Relaxed structures: BaWO4

In BaWO4, one O atom in 16 was replaced by Si or Ge. All runs used one cell of 24 atoms, in which the atoms and the lattice relaxed.

Si substituting for O in BaWO4 (C2/c), 1 in 16, spin-polarized, relaxed in HSE06 (doubtful: the cells may differ in a second way, such as a distortion that only some of them made, so their differences needn't come from the stated change):
24
Lattice="-3.9989 -6.5349 -0.0661 -4.2594 6.7025 0.2626 0.0901 -0.208 -7.9654" pbc="T T T"
O -2.554 -0.833 -7.532
O -3.674 2.477 -7.414
Ba -0.919 1.327 -7.243
W -5.092 1.564 -6.838
O -7.744 -0.523 -6.25
O -6.428 2.607 -6.338
O -4.584 0.634 -5.41
Si -5.909 -2.969 -5.27
Ba -2.979 -1.615 -4.904
W -3.488 5.252 -4.592
O -1.276 0.467 -4.435
O -4.814 4.232 -4.013
O -3.514 -3.984 -3.403
O -6.719 -0.385 -3.327
W -4.93 -5.016 -3.093
Ba -5.102 1.731 -2.784
O -2.366 2.408 -2.457
O -3.487 -0.644 -2.364
O -0.483 0.482 -1.653
O -1.616 -2.627 -1.396
W -3.033 -1.651 -0.971
Ba -7.142 -1.529 -0.767
O -4.461 -2.624 -0.545
O -5.704 0.733 -0.229

Si substituting for O in BaWO4 (C2/c), 1 in 16, spin-polarized, relaxed in PBEsol (doubtful: the cells may differ in a second way, such as a distortion that only some of them made, so their differences needn't come from the stated change):
24
Lattice="-3.9521 -6.4403 -0.0403 -4.1857 6.5901 0.2399 0.0945 -0.178 -7.8553" pbc="T T T"
O -2.507 -0.752 -7.422
O -3.541 2.5 -7.224
Ba -0.865 1.335 -7.148
W -5.011 1.593 -6.733
O -7.58 -0.534 -6.233
O -6.368 2.635 -6.226
O -4.542 0.619 -5.311
Si -5.906 -3.029 -5.074
Ba -2.999 -1.614 -4.885
W -3.458 5.192 -4.548
O -1.208 0.414 -4.443
O -4.805 4.187 -3.941
O -3.435 -3.892 -3.315
O -6.612 -0.346 -3.26
W -4.869 -4.937 -3.068
Ba -5.024 1.727 -2.757
O -3.403 -0.637 -2.382
O -2.362 2.388 -2.414
O -0.489 0.447 -1.646
O -5.723 3.947 -1.085
W -2.966 -1.632 -0.963
Ba -7.012 -1.523 -0.776
O -4.419 -2.579 -0.514
O -5.602 0.745 -0.262

Si substituting for O in BaWO4 (C2/c), 1 in 16, spin-polarized, relaxed in r2SCAN (doubtful: the cells may differ in a second way, such as a distortion that only some of them made, so their differences needn't come from the stated change):
24
Lattice="-4.0006 -6.5073 -0.0421 -4.2256 6.6519 0.2288 0.0812 -0.1728 -7.9314" pbc="T T T"
O -2.568 -0.77 -7.513
O -3.646 2.475 -7.392
Ba -0.913 1.351 -7.228
W -5.084 1.583 -6.815
O -7.73 -0.549 -6.269
O -6.415 2.646 -6.295
O -4.581 0.633 -5.391
Si -5.917 -2.976 -5.181
Ba -2.985 -1.618 -4.924
W -3.478 5.249 -4.599
O -1.255 0.47 -4.451
O -4.799 4.235 -3.968
O -3.492 -3.948 -3.338
O -6.697 -0.331 -3.331
W -4.919 -4.989 -3.068
Ba -5.065 1.737 -2.774
O -3.467 -0.644 -2.39
O -2.352 2.408 -2.413
O -0.49 0.445 -1.665
O -1.593 -2.642 -1.362
W -3.02 -1.646 -0.981
Ba -7.107 -1.566 -0.807
O -4.456 -2.613 -0.538
O -5.71 0.722 -0.241
